Relaxed structures: SnSb2Te4

In SnSb2Te4, one Sb atom in 8 was replaced by Na, P or Nb. All runs used one cell of 28 atoms, in which the atoms and the lattice relaxed.

Na substituting for Sb in SnSb2Te4 (R-3m), 1 in 8, relaxed in r2SCAN+rVV10:
{"group": "R3m", "cell": {"a": 8.622, "c": 41.584}, "sites": [["Na", "3a", 0, 0, 0.4231], ["Sb", "3a", 0, 0, 0.5747], ["Sb", "9b", 0.0028, 0.5014, 0.5736], ["Sb", "9b", 0.0102, 0.5051, 0.4295], ["Sn", "3a", 0, 0, 0.001], ["Sn", "9b", 0.0031, 0.5015, 0.0007], ["Te", "3a", 0, 0, 0.1348], ["Te", "3a", 0, 0, 0.2879], ["Te", "3a", 0, 0, 0.7116], ["Te", "3a", 0, 0, 0.8664], ["Te", "9b", 0.0011, 0.5005, 0.7095], ["Te", "9b", 0.0012, 0.5006, 0.2874], ["Te", "9b", 0.1674, 0.3348, 0.1996], ["Te", "9b", 0.168, 0.336, 0.4665]]}

Na substituting for Sb in SnSb2Te4 (R-3m), 1 in 8, relaxed in rVV10:
{"group": "R3m", "cell": {"a": 8.83, "c": 41.75}, "sites": [["Na", "3a", 0, 0, 0.0756], ["Sb", "3a", 0, 0, 0.9262], ["Sb", "9b", 0.1682, 0.3363, 0.2614], ["Sb", "9b", 0.1713, 0.3426, 0.4028], ["Sn", "3a", 0, 0, 0.4981], ["Sn", "9b", 0.1684, 0.3369, 0.8326], ["Te", "3a", 0, 0, 0.2129], ["Te", "3a", 0, 0, 0.364], ["Te", "3a", 0, 0, 0.6356], ["Te", "3a", 0, 0, 0.7876], ["Te", "9b", 0.0009, 0.5004, 0.3652], ["Te", "9b", 0.0009, 0.5005, 0.6354], ["Te", "9b", 0.1669, 0.3338, 0.1225], ["Te", "9b", 0.1675, 0.3349, 0.5467]]}

P substituting for Sb in SnSb2Te4 (R-3m), 1 in 8, relaxed in r2SCAN+rVV10:
{"group": "R3m", "cell": {"a": 8.615, "c": 42.058}, "sites": [["P", "3a", 0, 0, 0.0668], ["Sb", "3a", 0, 0, 0.9223], ["Sb", "9b", 0.002, 0.501, 0.9263], ["Sb", "9b", 0.0068, 0.5034, 0.0767], ["Sn", "3a", 0, 0, 0.4944], ["Sn", "9b", 0.0028, 0.5014, 0.5011], ["Te", "3a", 0, 0, 0.2119], ["Te", "3a", 0, 0, 0.3695], ["Te", "3a", 0, 0, 0.633], ["Te", "3a", 0, 0, 0.7891], ["Te", "9b", 0.0013, 0.5007, 0.6313], ["Te", "9b", 0.0016, 0.5008, 0.2112], ["Te", "9b", 0.0059, 0.503, 0.7874], ["Te", "9b", 0.1801, 0.3601, 0.7037]]}

P substituting for Sb in SnSb2Te4 (R-3m), 1 in 8, relaxed in rVV10:
{"group": "R3m", "cell": {"a": 8.821, "c": 41.874}, "sites": [["P", "3a", 0, 0, 0.5644], ["Sb", "3a", 0, 0, 0.4242], ["Sb", "9b", 0.0015, 0.5008, 0.4285], ["Sb", "9b", 0.0066, 0.5033, 0.5746], ["Sn", "3a", 0, 0, 0.9941], ["Sn", "9b", 0.0027, 0.5013, 0.0012], ["Te", "3a", 0, 0, 0.1365], ["Te", "3a", 0, 0, 0.2879], ["Te", "3a", 0, 0, 0.7132], ["Te", "3a", 0, 0, 0.8666], ["Te", "9b", 0.001, 0.5005, 0.1341], ["Te", "9b", 0.0015, 0.5007, 0.7124], ["Te", "9b", 0.006, 0.503, 0.2862], ["Te", "9b", 0.1792, 0.3584, 0.2008]]}

Nb substituting for Sb in SnSb2Te4 (R-3m), 1 in 8, spin-polarized, relaxed in r2SCAN+rVV10:
{"group": "R3m", "cell": {"a": 8.653, "c": 41.587}, "sites": [["Nb", "3a", 0, 0, 0.4216], ["Sb", "3a", 0, 0, 0.5729], ["Sb", "9b", 0.0001, 0.5001, 0.5748], ["Sb", "9b", 0.0009, 0.5004, 0.4264], ["Sn", "3a", 0, 0, 0.9979], ["Sn", "9b", 0.0021, 0.501, 0.0015], ["Te", "3a", 0, 0, 0.1324], ["Te", "3a", 0, 0, 0.2889], ["Te", "3a", 0, 0, 0.7117], ["Te", "3a", 0, 0, 0.8686], ["Te", "9b", 0.0004, 0.5002, 0.8678], ["Te", "9b", 0.0013, 0.5006, 0.2892], ["Te", "9b", 0.0217, 0.5108, 0.1281], ["Te", "9b", 0.1743, 0.3485, 0.0475]]}

Nb substituting for Sb in SnSb2Te4 (R-3m), 1 in 8, spin-polarized, relaxed in rVV10:
{"group": "R3m", "cell": {"a": 8.856, "c": 41.568}, "sites": [["Nb", "3a", 0, 0, 0.0767], ["Sb", "3a", 0, 0, 0.9289], ["Sb", "9b", 0.1669, 0.3337, 0.4053], ["Sb", "9b", 0.167, 0.3339, 0.2606], ["Sn", "3a", 0, 0, 0.5018], ["Sn", "9b", 0.1675, 0.3351, 0.8322], ["Te", "3a", 0, 0, 0.2121], ["Te", "3a", 0, 0, 0.3652], ["Te", "3a", 0, 0, 0.6341], ["Te", "3a", 0, 0, 0.7872], ["Te", "9b", 0, 0.5, 0.2114], ["Te", "9b", 0.0002, 0.5001, 0.6345], ["Te", "9b", 0.0175, 0.5087, 0.7842], ["Te", "9b", 0.1792, 0.3583, 0.7032]]}
